Crystal record: ZrWO5 (Pmn21)

This crystal was derived from HfWO5 (Pmn21; itself made from Ta2O5 by substitution) by replacing Hf by Zr.

LDA: plane-wave DFT (VASP), gave the structure
MACE-MPA-0: machine-learned potential, relaxed for itself

Computing times, on virtual CPUs of a shared server
Method | k-points | One run
LDA (VASP) | 9×9×3 | 6 min on 2 CPUs
MACE-MPA-0 | n/a | under 1 s on 1 CPU
One run is the wall time to compute the 14-atom cell from scratch, at fixed geometry with those k-points, plus any analysis of its bands, orbitals and charges, which differs between methods.

A machine-learned potential finds that this structure, once disturbed, distorts and gains at least 10 meV per atom. Spin-orbit coupling is left out of the properties listed below, though the crystal holds W.

Property | LDA | MACE-MPA-0
Band gap (eV) | 0.87 | n/a
Formation energy (eV/atom) | −2.940 | n/a
Volume per atom (Å³) | 14.05 | 15.05
Harmonic-mean electron mass (m_e) | 0.602 | n/a

In LDA the gap is indirect; the valence edge is mainly O p; the conduction edge is mainly W d and O p. Local-orbital PBE in the program CP2K disagrees on the band gap, giving 1.39 eV.

At 0 K, MACE-MPA-0 finds a vibration that is very soft or unstable.

The crystal is orthorhombic (Pmn21). Its primitive cell in extended XYZ format, in Å:
14
Lattice="0 -3.8177 0 0 0 3.8746 -13.302 0 0" pbc="T T T"
O -11.045 -1.909 3.791
O -9.379 0 3.86
O -4.394 0 0.083
O -2.728 -1.909 0.015
O -1.648 0 1.919
O -4.652 -1.909 2.042
O -8.299 -1.909 1.956
O -6.486 -1.909 0.06
O -13.137 0 3.815
O -11.303 0 1.833
Zr -8.626 -1.909 0.019
Zr -1.975 0 3.856
W -11.373 0 3.621
W -4.722 -1.909 0.254

Zr has 6 O at 1.96 to 2.42 Å; W has 6 O at 1.77 to 2.09 Å.